Computed properties of Hf2ZrNb3N6 (P3m1)

Hf2ZrNb3N6 was modelled from Hf2TiNb3N6 (P3m1; itself made from NbN by substitution) by replacing Ti by Zr.

How was it computed?
VASP relaxed the cell in LDA, with PBE PAW potentials (N, Zr_sv, Nb_sv, Hf_pv), a 520 eV cutoff, Gaussian smearing of 0.1 eV. A copy was also relaxed with the machine-learned potential MACE-MPA-0.

Computing times, on virtual CPUs of a shared server
Method | k-points | One run
LDA (VASP) | 12×12×2 | 4 min on 2 CPUs
SCAN (VASP) | 12×12×2 | 9.9 min on 4 CPUs
MACE-MPA-0 | n/a | under 1 s on 1 CPU
One run is the wall time to compute the 12-atom cell from scratch, at fixed geometry with those k-points, plus any analysis of its bands, orbitals and charges, which differs between methods.

A machine-learned potential finds that this structure, once disturbed, distorts and gains at least 19 meV per atom. The density of states is a broadened average over interpolated bands, and can be 20% or more from the value at the Fermi level itself.

What does the calculation predict?
Property | LDA | MACE-MPA-0
Formation energy (eV/atom) | −1.824 | −1.399
Volume per atom (Å³) | 10.80 | 11.42
Bulk modulus (GPa) | n/a | 284
Density of states within 0.4 eV of E_F (states/eV per atom) | 0.38 | n/a

It has no band gap in LDA.

What is known of its stability?
At 0 K, MACE-MPA-0 finds it unstable, with imaginary vibration in a supercell of 48 atoms (down to 115i cm⁻¹).

Where are the atoms?
The crystal is trigonal (P3m1). Its primitive cell in POSCAR format:
Hf2ZrNb3N6
1.0
1.5658 2.7121 0
1.5658 -2.7121 0
0 0 -15.2611
N Zr Nb Hf
6 1 3 2
Direct
0 0 0.0044
0.3333 0.6667 0.1712
0.6667 0.3333 0.3343
0 0 0.4981
0.3333 0.6667 0.663
0.6667 0.3333 0.8289
0.3333 0.6667 0.9144
0 0 0.2539
0.3333 0.6667 0.4146
0 0 0.748
0.6667 0.3333 0.0883
0.6667 0.3333 0.5809